Relaxed structures: Ca5PdGa2

In Ca5PdGa2, one Ga atom in 8 was replaced by Cd or In. All runs used one cell of 32 atoms, in which the atoms and the lattice relaxed.

Ca5PdGa2 (Fmmm), relaxed in PBEsol (doubtful: the k-mesh, or the interpolation on it, may be too coarse):
{"group": "Fmmm", "cell": {"a": 10.617, "b": 10.661, "c": 15.258}, "sites": [["Ca", "8e", 0.25, 0.25, 0], ["Ca", "16m", 0, 0.175, 0.149], ["Ca", "16n", 0.175, 0, 0.3509], ["Ga", "8g", 0.1174, 0, 0], ["Ga", "8h", 0, 0.1164, 0.5], ["Pd", "8f", 0.25, 0.25, 0.25]]}

Ca5PdGa2 (Fmmm), relaxed in HSE06 (doubtful: it relaxed to a cell whose proportions differ from the given one's by over 8%):
{"group": "Fmmm", "cell": {"a": 11.19, "b": 11.191, "c": 14.73}, "sites": [["Ca", "8e", 0.25, 0.25, 0], ["Ca", "16m", 0, 0.1748, 0.3549], ["Ca", "16n", 0.1745, 0, 0.1451], ["Ga", "8g", 0.1137, 0, 0.5], ["Ga", "8h", 0, 0.1138, 0], ["Pd", "8f", 0.25, 0.25, 0.25]]}

Cd substituting for Ga in Ca5PdGa2 (Fmmm), 1 in 8, relaxed in PBEsol (doubtful: the k-mesh, or the interpolation on it, may be too coarse):
{"group": "Cmm2", "cell": {"a": 10.739, "b": 15.337, "c": 10.583}, "sites": [["Ca", "4d", 0.245, 0, 0.9954], ["Ca", "4d", 0.2475, 0, 0.5016], ["Ca", "4e", 0, 0.1485, 0.4252], ["Ca", "4e", 0, 0.1493, 0.0755], ["Ca", "4e", 0, 0.3473, 0.9194], ["Ca", "4e", 0, 0.3493, 0.5749], ["Ca", "8f", 0.1751, 0.1491, 0.7493], ["Ca", "8f", 0.178, 0.3502, 0.2537], ["Cd", "2b", 0, 0.5, 0.1296], ["Ga", "2a", 0, 0, 0.6318], ["Ga", "2a", 0, 0, 0.8656], ["Ga", "2b", 0, 0.5, 0.3799], ["Ga", "4d", 0.1156, 0.5, 0.7488], ["Ga", "4d", 0.1168, 0, 0.2492], ["Pd", "4c", 0.25, 0.25, 0.0002], ["Pd", "4c", 0.25, 0.25, 0.5001]]}

Cd substituting for Ga in Ca5PdGa2 (Fmmm), 1 in 8, relaxed in HSE06 (doubtful: it relaxed to a cell whose proportions differ from the given one's by over 8%):
{"group": "Cmm2", "cell": {"a": 11.183, "b": 14.906, "c": 11.169}, "sites": [["Ca", "4d", 0.2444, 0, 0.9965], ["Ca", "4d", 0.2489, 0, 0.5006], ["Ca", "4e", 0, 0.1442, 0.4247], ["Ca", "4e", 0, 0.1465, 0.0765], ["Ca", "4e", 0, 0.3502, 0.9162], ["Ca", "4e", 0, 0.3526, 0.5757], ["Ca", "8f", 0.1741, 0.1457, 0.7492], ["Ca", "8f", 0.1773, 0.3538, 0.2555], ["Cd", "2b", 0, 0.5, 0.1314], ["Ga", "2a", 0, 0, 0.6361], ["Ga", "2a", 0, 0, 0.8624], ["Ga", "2b", 0, 0.5, 0.3747], ["Ga", "4d", 0.1141, 0.5, 0.749], ["Ga", "4d", 0.1146, 0, 0.2494], ["Pd", "4c", 0.25, 0.25, 0.0006], ["Pd", "4c", 0.25, 0.25, 0.4991]]}

In substituting for Ga in Ca5PdGa2 (Fmmm), 1 in 8, relaxed in PBEsol (doubtful: the k-mesh, or the interpolation on it, may be too coarse):
{"group": "Cmm2", "cell": {"a": 10.711, "b": 15.306, "c": 10.661}, "sites": [["Ca", "4d", 0.2436, 0, 0.9958], ["Ca", "4d", 0.2481, 0, 0.5016], ["Ca", "4e", 0, 0.1489, 0.4252], ["Ca", "4e", 0, 0.1494, 0.0755], ["Ca", "4e", 0, 0.3481, 0.9206], ["Ca", "4e", 0, 0.3503, 0.5756], ["Ca", "8f", 0.1749, 0.1492, 0.7489], ["Ca", "8f", 0.1769, 0.3503, 0.2529], ["Ga", "2a", 0, 0, 0.6319], ["Ga", "2a", 0, 0, 0.864], ["Ga", "2b", 0, 0.5, 0.38], ["Ga", "4d", 0.1157, 0.5, 0.7501], ["Ga", "4d", 0.1166, 0, 0.2498], ["In", "2b", 0, 0.5, 0.1296], ["Pd", "4c", 0.25, 0.25, 0.5003], ["Pd", "4c", 0.25, 0.25, 0.9992]]}

In substituting for Ga in Ca5PdGa2 (Fmmm), 1 in 8, relaxed in HSE06 (doubtful: it relaxed to a cell whose proportions differ from the given one's by over 8%):
{"group": "Cmm2", "cell": {"a": 11.252, "b": 14.691, "c": 11.287}, "sites": [["Ca", "4d", 0.2464, 0, 0.9974], ["Ca", "4d", 0.2498, 0, 0.5011], ["Ca", "4e", 0, 0.1445, 0.4251], ["Ca", "4e", 0, 0.1458, 0.0765], ["Ca", "4e", 0, 0.352, 0.9184], ["Ca", "4e", 0, 0.3544, 0.5757], ["Ca", "8f", 0.1744, 0.1449, 0.7492], ["Ca", "8f", 0.1765, 0.3547, 0.2539], ["Ga", "2a", 0, 0, 0.6363], ["Ga", "2a", 0, 0, 0.8633], ["Ga", "2b", 0, 0.5, 0.3722], ["Ga", "4d", 0.1133, 0.5, 0.7495], ["Ga", "4d", 0.1134, 0, 0.2504], ["In", "2b", 0, 0.5, 0.1316], ["Pd", "4c", 0.25, 0.25, 0.4996], ["Pd", "4c", 0.25, 0.25, 0.9984]]}
